Relaxed structures: MgZnSe2

In MgZnSe2, one Se atom in 18 (next to 1 Mg and 3 Zn) was replaced by P, Cl or Sb. All runs used one cell of 36 atoms, in which the atoms and the lattice relaxed.

P substituting for Se (next to 1 Mg and 3 Zn) in MgZnSe2 (P3m1), 1 in 18, spin-polarized, relaxed in r2SCAN (VASP):
{"group": "R3m", "cell": {"a": 12.262, "c": 20.18}, "sites": [["Mg", "3a", 0, 0, 0.1662], ["Mg", "3a", 0, 0, 0.4996], ["Mg", "3a", 0, 0, 0.8299], ["Mg", "18c", 0.001, 0.3336, 0.4991], ["P", "3a", 0, 0, 0.7053], ["Se", "3a", 0, 0, 0.0384], ["Se", "3a", 0, 0, 0.3712], ["Se", "9b", 0.2214, 0.1107, 0.8778], ["Se", "9b", 0.2219, 0.4439, 0.2105], ["Se", "9b", 0.222, 0.4441, 0.877], ["Se", "18c", 0.0015, 0.334, 0.371], ["Zn", "9b", 0.2079, 0.1039, 0.6663], ["Zn", "9b", 0.2219, 0.4439, 0.6659], ["Zn", "9b", 0.2221, 0.4443, 0.9984]]}

P substituting for Se (next to 1 Mg and 3 Zn) in MgZnSe2 (P3m1), 1 in 18, spin-polarized, relaxed in PBEsol (VASP):
{"group": "R3m", "cell": {"a": 12.214, "c": 20.148}, "sites": [["Mg", "3a", 0, 0, 0.166], ["Mg", "3a", 0, 0, 0.4994], ["Mg", "3a", 0, 0, 0.8292], ["Mg", "18c", 0.0012, 0.3337, 0.4987], ["P", "3a", 0, 0, 0.7047], ["Se", "3a", 0, 0, 0.0379], ["Se", "3a", 0, 0, 0.3707], ["Se", "9b", 0.221, 0.1105, 0.8785], ["Se", "9b", 0.2219, 0.4437, 0.2112], ["Se", "9b", 0.222, 0.4439, 0.8776], ["Se", "18c", 0.0018, 0.334, 0.3704], ["Zn", "9b", 0.2081, 0.1041, 0.6666], ["Zn", "9b", 0.2218, 0.4437, 0.6663], ["Zn", "9b", 0.222, 0.444, 0.9986]]}

Cl substituting for Se (next to 1 Mg and 3 Zn) in MgZnSe2 (P3m1), 1 in 18, relaxed in PBEsol (VASP):
{"group": "R3m", "cell": {"a": 12.366, "c": 20.056}, "sites": [["Cl", "3a", 0, 0, 0.7081], ["Mg", "3a", 0, 0, 0.1652], ["Mg", "3a", 0, 0, 0.499], ["Mg", "3a", 0, 0, 0.8306], ["Mg", "18c", 0.0005, 0.332, 0.1666], ["Se", "3a", 0, 0, 0.0361], ["Se", "3a", 0, 0, 0.3708], ["Se", "9b", 0.2208, 0.1104, 0.5448], ["Se", "9b", 0.221, 0.1105, 0.2114], ["Se", "9b", 0.2219, 0.111, 0.8748], ["Se", "18c", 0.0003, 0.3304, 0.0377], ["Zn", "9b", 0.212, 0.4239, 0.332], ["Zn", "9b", 0.2198, 0.1099, 0.9973], ["Zn", "9b", 0.222, 0.111, 0.3339]]}

Sb substituting for Se (next to 1 Mg and 3 Zn) in MgZnSe2 (P3m1), 1 in 18, spin-polarized, relaxed in r2SCAN (VASP):
{"group": "R3m", "cell": {"a": 12.323, "c": 20.37}, "sites": [["Mg", "3a", 0, 0, 0.1657], ["Mg", "3a", 0, 0, 0.4989], ["Mg", "3a", 0, 0, 0.8455], ["Mg", "18c", 0.0003, 0.3316, 0.8317], ["Sb", "3a", 0, 0, 0.7102], ["Se", "3a", 0, 0, 0.0385], ["Se", "3a", 0, 0, 0.3707], ["Se", "9b", 0.2199, 0.4398, 0.5474], ["Se", "9b", 0.221, 0.4419, 0.207], ["Se", "9b", 0.2221, 0.4443, 0.8768], ["Se", "18c", 0.0016, 0.3349, 0.0379], ["Zn", "9b", 0.2195, 0.4391, 0.3273], ["Zn", "9b", 0.2212, 0.4424, 0.6673], ["Zn", "9b", 0.2217, 0.1109, 0.3312]]}

Sb substituting for Se (next to 1 Mg and 3 Zn) in MgZnSe2 (P3m1), 1 in 18, spin-polarized, relaxed in PBEsol (VASP):
{"group": "R3m", "cell": {"a": 12.275, "c": 20.344}, "sites": [["Mg", "3a", 0, 0, 0.1654], ["Mg", "3a", 0, 0, 0.4985], ["Mg", "3a", 0, 0, 0.8456], ["Mg", "18c", 0.0004, 0.3313, 0.8313], ["Sb", "3a", 0, 0, 0.7102], ["Se", "3a", 0, 0, 0.038], ["Se", "3a", 0, 0, 0.3702], ["Se", "9b", 0.2198, 0.4395, 0.5483], ["Se", "9b", 0.2209, 0.4417, 0.2075], ["Se", "9b", 0.2221, 0.4443, 0.8774], ["Se", "18c", 0.0003, 0.3319, 0.3706], ["Zn", "9b", 0.22, 0.4401, 0.3273], ["Zn", "9b", 0.2212, 0.4423, 0.6678], ["Zn", "9b", 0.222, 0.111, 0.3313]]}
